EuPt5Sn (R-3)

The starting structure is that of CePt5Sb (R-3), with Ce replaced by Eu, and Sb replaced by Sn.

VASP relaxed the atoms and the lattice in PBE+U, with PBE PAW potentials (Sn_d, Eu, Pt), a 520 eV cutoff, Gaussian smearing of 0.1 eV, U = 6 eV on Eu f and 6×6×6 k-points along the computed cell's own vectors. The spins are collinear and spin–orbit coupling is left out, so no moment has an orbital part. An atom's moment is the part within a sphere round it, so the atoms' moments needn't add up to the cell's.

Computing times, on virtual CPUs of a shared Intel Xeon server
Method | k-points | Work | Runs | Total CPU time
PBE+U (VASP) | 6×6×6 | 1 cell of 14 atoms, relaxed | 5 | 120 h
A total includes any relaxation, mostly from another method's geometry, and further runs for band edges, spin states, other properties or references, whose cells and meshes can differ.

The PBE+U formation energy is against the pure elements, each relaxed by the same method, and has no fitted corrections. In a test on known compounds, such values lay typically 0.05 eV per atom from measured enthalpies, and over 0.18 in one case of ten. It doesn't show whether the crystal is stable against other compounds.

The crystal is trigonal, R-3 (No. 148, hexagonal axes), with a = 5.431 Å, c = 31.450 Å. These and the sites are of the conventional cell, and the computed one has 14 atoms.

Element | Site | Position | Spin moment in PBE+U (μB)
Sn | 6c | 0, 0, 0.1077 | 0.00
Eu | 3b | 0, 0, 1/2 | 6.67
Eu | 3a | 0, 0, 0 | 6.65
Pt | 18f | 0.0026, 0.5429, 0.0715 | −0.03
Pt | 6c | 0, 0, 0.1909 | −0.02
Pt | 6c | 0, 0, 0.3342 | −0.06

Net spin moment of the 14-atom cell: PBE+U gives 13.70 μB
Formation energy: PBE+U gives −0.562 eV/atom
Volume: PBE+U gives 19.13 Å³ per atom

In PBE+U the state given has parallel spins, and no gap or one of under 0.1 eV. Its spins started with sizes of 7 μB on Eu. The crystal was relaxed from a start with parallel spins. No other order was tried, so the true one is left open. The relaxation kept the symmetry of the atoms and their starting spins. Any distortions of under 0.02 Å were then averaged out.